Relaxed structures: Hg2SeTe

In Hg2SeTe, one Hg atom in 14 (next to 3 Se and 1 Te) was replaced by Cu, Ga or In. All runs used one cell of 28 atoms, in which the atoms and the lattice relaxed.

Cu substituting for Hg (next to 3 Se and 1 Te) in Hg2SeTe (R3m), 1 in 14, relaxed in PBEsol (Quantum ESPRESSO):
{"group": "R3", "cell": {"a": 11.677, "c": 21.889}, "sites": [["Cu", "3a", 0, 0, 0.9353], ["Hg", "3a", 0, 0, 0.422], ["Hg", "9b", 0.0447, 0.8095, 0.0859], ["Hg", "9b", 0.0504, 0.8041, 0.6004], ["Hg", "9b", 0.1436, 0.4206, 0.9357], ["Hg", "9b", 0.1496, 0.4389, 0.4232], ["Se", "3a", 0, 0, 0.302], ["Se", "9b", 0.0424, 0.8266, 0.9666], ["Se", "9b", 0.1451, 0.4292, 0.3033], ["Te", "3a", 0, 0, 0.8171], ["Te", "9b", 0.0475, 0.8074, 0.4706], ["Te", "9b", 0.1409, 0.4284, 0.8056]]}

Ga substituting for Hg (next to 3 Se and 1 Te) in Hg2SeTe (R3m), 1 in 14, relaxed in PBEsol (Quantum ESPRESSO):
{"group": "R3", "cell": {"a": 11.812, "c": 21.926}, "sites": [["Ga", "3a", 0, 0, 0.2197], ["Hg", "3a", 0, 0, 0.7091], ["Hg", "9b", 0.0484, 0.818, 0.3725], ["Hg", "9b", 0.056, 0.8155, 0.8842], ["Hg", "9b", 0.1368, 0.4297, 0.2199], ["Hg", "9b", 0.1449, 0.4262, 0.7122], ["Se", "3a", 0, 0, 0.5885], ["Se", "9b", 0.0452, 0.8233, 0.2511], ["Se", "9b", 0.1498, 0.4306, 0.5911], ["Te", "3a", 0, 0, 0.0981], ["Te", "9b", 0.0396, 0.803, 0.756], ["Te", "9b", 0.1431, 0.4263, 0.0913]]}

In substituting for Hg (next to 3 Se and 1 Te) in Hg2SeTe (R3m), 1 in 14, relaxed in PBEsol (Quantum ESPRESSO):
{"group": "R3", "cell": {"a": 11.872, "c": 22.018}, "sites": [["Hg", "3a", 0, 0, 0.7088], ["Hg", "9b", 0.0486, 0.8139, 0.3751], ["Hg", "9b", 0.0519, 0.8149, 0.885], ["Hg", "9b", 0.1392, 0.432, 0.219], ["Hg", "9b", 0.1419, 0.4239, 0.7103], ["In", "3a", 0, 0, 0.2195], ["Se", "3a", 0, 0, 0.5886], ["Se", "9b", 0.048, 0.8124, 0.2538], ["Se", "9b", 0.1466, 0.4294, 0.5898], ["Te", "3a", 0, 0, 0.0911], ["Te", "9b", 0.0432, 0.8067, 0.7569], ["Te", "9b", 0.1431, 0.4271, 0.0908]]}
